Relaxed structures: Ba3Ti2SnO9

A uniaxial stress strained Ba3Ti2SnO9 along [100]. Positive strain is tensile. Indices refer to the conventional cell of the ordered crystal (Cmmm). On the cubic axes of the simpler crystal in which Ti and Sn aren't told apart, [100] is of the type <110>. The atoms and the rest of the lattice relaxed, so that the only stress is the imposed one.

Ba3Ti2SnO9 (Cmmm), unstable to distortion according to a learned potential, relaxed in r2SCAN:
{"group": "Cmmm", "cell": {"a": 5.708, "b": 17.124, "c": 4.049}, "sites": [["Ba", "2c", 0, 0.5, 0.5], ["Ba", "4j", 0, 0.1694, 0.5], ["O", "2d", 0, 0, 0.5], ["O", "4e", 0.25, 0.25, 0], ["O", "4j", 0, 0.3314, 0.5], ["O", "8p", 0.2428, 0.414, 0], ["Sn", "2a", 0, 0, 0], ["Ti", "4i", 0, 0.3325, 0]]}

Ba3Ti2SnO9 (Cmmm), unstable to distortion according to a learned potential, relaxed in r2SCAN+D3(BJ)-ATM:
{"group": "Cmmm", "cell": {"a": 5.696, "b": 17.086, "c": 4.04}, "sites": [["Ba", "2c", 0, 0.5, 0.5], ["Ba", "4j", 0, 0.1694, 0.5], ["O", "2d", 0, 0, 0.5], ["O", "4e", 0.25, 0.25, 0], ["O", "4j", 0, 0.3314, 0.5], ["O", "8p", 0.2429, 0.414, 0], ["Sn", "2a", 0, 0, 0], ["Ti", "4i", 0, 0.3325, 0]]}

Ba3Ti2SnO9 (Cmmm), -2.4% uniaxial strain along [100], relaxed in r2SCAN:
{"group": "Cmmm", "cell": {"a": 5.571, "b": 17.197, "c": 4.079}, "sites": [["Ba", "2c", 0, 0.5, 0.5], ["Ba", "4j", 0, 0.1693, 0.5], ["O", "2d", 0, 0, 0.5], ["O", "4e", 0.25, 0.25, 0], ["O", "4j", 0, 0.3313, 0.5], ["O", "8p", 0.2434, 0.4138, 0], ["Sn", "2a", 0, 0, 0], ["Ti", "4i", 0, 0.3323, 0]]}

Ba3Ti2SnO9 (Cmmm), -2.4% uniaxial strain along [100], relaxed in PBE:
{"group": "Cmmm", "cell": {"a": 5.613, "b": 17.326, "c": 4.113}, "sites": [["Ba", "2c", 0, 0.5, 0.5], ["Ba", "4j", 0, 0.1697, 0.5], ["O", "2d", 0, 0, 0.5], ["O", "4e", 0.25, 0.25, 0], ["O", "4j", 0, 0.3309, 0.5], ["O", "8p", 0.2428, 0.4135, 0], ["Sn", "2a", 0, 0, 0], ["Ti", "4i", 0, 0.3321, 0]]}

Ba3Ti2SnO9 (Cmmm), -2.4% uniaxial strain along [100], relaxed in r2SCAN+D3(BJ)-ATM:
{"group": "Cmmm", "cell": {"a": 5.559, "b": 17.163, "c": 4.069}, "sites": [["Ba", "2c", 0, 0.5, 0.5], ["Ba", "4j", 0, 0.1693, 0.5], ["O", "2d", 0, 0, 0.5], ["O", "4e", 0.25, 0.25, 0], ["O", "4j", 0, 0.3313, 0.5], ["O", "8p", 0.2435, 0.4138, 0], ["Sn", "2a", 0, 0, 0], ["Ti", "4i", 0, 0.3322, 0]]}

Ba3Ti2SnO9 (Cmmm), -1.2% uniaxial strain along [100], relaxed in r2SCAN:
{"group": "Cmmm", "cell": {"a": 5.64, "b": 17.159, "c": 4.064}, "sites": [["Ba", "2c", 0, 0.5, 0.5], ["Ba", "4j", 0, 0.1694, 0.5], ["O", "2d", 0, 0, 0.5], ["O", "4e", 0.25, 0.25, 0], ["O", "4j", 0, 0.3314, 0.5], ["O", "8p", 0.2431, 0.4139, 0], ["Sn", "2a", 0, 0, 0], ["Ti", "4i", 0, 0.3324, 0]]}

Ba3Ti2SnO9 (Cmmm), -1.2% uniaxial strain along [100], relaxed in PBE:
{"group": "Cmmm", "cell": {"a": 5.682, "b": 17.288, "c": 4.098}, "sites": [["Ba", "2c", 0, 0.5, 0.5], ["Ba", "4j", 0, 0.1697, 0.5], ["O", "2d", 0, 0, 0.5], ["O", "4e", 0.25, 0.25, 0], ["O", "4j", 0, 0.331, 0.5], ["O", "8p", 0.2424, 0.4136, 0], ["Sn", "2a", 0, 0, 0], ["Ti", "4i", 0, 0.3322, 0]]}

Ba3Ti2SnO9 (Cmmm), -1.2% uniaxial strain along [100], relaxed in r2SCAN+D3(BJ)-ATM:
{"group": "Cmmm", "cell": {"a": 5.627, "b": 17.123, "c": 4.054}, "sites": [["Ba", "2c", 0, 0.5, 0.5], ["Ba", "4j", 0, 0.1693, 0.5], ["O", "2d", 0, 0, 0.5], ["O", "4e", 0.25, 0.25, 0], ["O", "4j", 0, 0.3314, 0.5], ["O", "8p", 0.2432, 0.4139, 0], ["Sn", "2a", 0, 0, 0], ["Ti", "4i", 0, 0.3323, 0]]}

Ba3Ti2SnO9 (Cmmm), +1.2% uniaxial strain along [100], relaxed in r2SCAN:
{"group": "Cmmm", "cell": {"a": 5.777, "b": 17.092, "c": 4.035}, "sites": [["Ba", "2c", 0, 0.5, 0.5], ["Ba", "4j", 0, 0.1695, 0.5], ["O", "2d", 0, 0, 0.5], ["O", "4e", 0.25, 0.25, 0], ["O", "4j", 0, 0.3315, 0.5], ["O", "8p", 0.2425, 0.4141, 0], ["Sn", "2a", 0, 0, 0], ["Ti", "4i", 0, 0.3326, 0]]}

Ba3Ti2SnO9 (Cmmm), +1.2% uniaxial strain along [100], relaxed in PBE:
{"group": "Cmmm", "cell": {"a": 5.82, "b": 17.222, "c": 4.068}, "sites": [["Ba", "2c", 0, 0.5, 0.5], ["Ba", "4j", 0, 0.1699, 0.5], ["O", "2d", 0, 0, 0.5], ["O", "4e", 0.25, 0.25, 0], ["O", "4j", 0, 0.3311, 0.5], ["O", "8p", 0.2417, 0.4138, 0], ["Sn", "2a", 0, 0, 0], ["Ti", "4i", 0, 0.3325, 0]]}

Ba3Ti2SnO9 (Cmmm), +1.2% uniaxial strain along [100], relaxed in r2SCAN+D3(BJ)-ATM:
{"group": "Cmmm", "cell": {"a": 5.764, "b": 17.054, "c": 4.026}, "sites": [["Ba", "2c", 0, 0.5, 0.5], ["Ba", "4j", 0, 0.1694, 0.5], ["O", "2d", 0, 0, 0.5], ["O", "4e", 0.25, 0.25, 0], ["O", "4j", 0, 0.3315, 0.5], ["O", "8p", 0.2426, 0.4141, 0], ["Sn", "2a", 0, 0, 0], ["Ti", "4i", 0, 0.3326, 0]]}

Ba3Ti2SnO9 (Cmmm), +2.4% uniaxial strain along [100], relaxed in r2SCAN:
{"group": "Cmmm", "cell": {"a": 5.845, "b": 17.064, "c": 4.021}, "sites": [["Ba", "2c", 0, 0.5, 0.5], ["Ba", "4j", 0, 0.1696, 0.5], ["O", "2d", 0, 0, 0.5], ["O", "4e", 0.25, 0.25, 0], ["O", "4j", 0, 0.3316, 0.5], ["O", "8p", 0.2422, 0.4142, 0], ["Sn", "2a", 0, 0, 0], ["Ti", "4i", 0, 0.3328, 0]]}

Ba3Ti2SnO9 (Cmmm), +2.4% uniaxial strain along [100], relaxed in PBE:
{"group": "Cmmm", "cell": {"a": 5.889, "b": 17.194, "c": 4.054}, "sites": [["Ba", "2c", 0, 0.5, 0.5], ["Ba", "4j", 0, 0.17, 0.5], ["O", "2d", 0, 0, 0.5], ["O", "4e", 0.25, 0.25, 0], ["O", "4j", 0, 0.3312, 0.5], ["O", "8p", 0.2413, 0.4139, 0], ["Sn", "2a", 0, 0, 0], ["Ti", "4i", 0, 0.3326, 0]]}

Ba3Ti2SnO9 (Cmmm), +2.4% uniaxial strain along [100], relaxed in r2SCAN+D3(BJ)-ATM:
{"group": "Cmmm", "cell": {"a": 5.832, "b": 17.024, "c": 4.013}, "sites": [["Ba", "2c", 0, 0.5, 0.5], ["Ba", "4j", 0, 0.1695, 0.5], ["O", "2d", 0, 0, 0.5], ["O", "4e", 0.25, 0.25, 0], ["O", "4j", 0, 0.3316, 0.5], ["O", "8p", 0.2423, 0.4142, 0], ["Sn", "2a", 0, 0, 0], ["Ti", "4i", 0, 0.3327, 0]]}

Ba3Ti2SnO9 (Cmmm), +2.4% uniaxial strain along [100], other dimensions held, relaxed in r2SCAN:
{"group": "Cmmm", "cell": {"a": 5.845, "b": 17.124, "c": 4.049}, "sites": [["Ba", "2c", 0, 0.5, 0.5], ["Ba", "4j", 0, 0.1697, 0.5], ["O", "2d", 0, 0, 0.5], ["O", "4e", 0.25, 0.25, 0], ["O", "4j", 0, 0.3315, 0.5], ["O", "8p", 0.2422, 0.4141, 0], ["Sn", "2a", 0, 0, 0], ["Ti", "4i", 0, 0.3328, 0]]}

Ba3Ti2SnO9 (Cmmm), +2.4% uniaxial strain along [100], other dimensions held, relaxed in PBE:
{"group": "Cmmm", "cell": {"a": 5.889, "b": 17.253, "c": 4.083}, "sites": [["Ba", "2c", 0, 0.5, 0.5], ["Ba", "4j", 0, 0.1701, 0.5], ["O", "2d", 0, 0, 0.5], ["O", "4e", 0.25, 0.25, 0], ["O", "4j", 0, 0.3311, 0.5], ["O", "8p", 0.2413, 0.4139, 0], ["Sn", "2a", 0, 0, 0], ["Ti", "4i", 0, 0.3326, 0]]}

Ba3Ti2SnO9 (Cmmm), +2.4% uniaxial strain along [100], other dimensions held, relaxed in r2SCAN+D3(BJ)-ATM:
{"group": "Cmmm", "cell": {"a": 5.832, "b": 17.086, "c": 4.04}, "sites": [["Ba", "2c", 0, 0.5, 0.5], ["Ba", "4j", 0, 0.1696, 0.5], ["O", "2d", 0, 0, 0.5], ["O", "4e", 0.25, 0.25, 0], ["O", "4j", 0, 0.3315, 0.5], ["O", "8p", 0.2423, 0.4141, 0], ["Sn", "2a", 0, 0, 0], ["Ti", "4i", 0, 0.3327, 0]]}
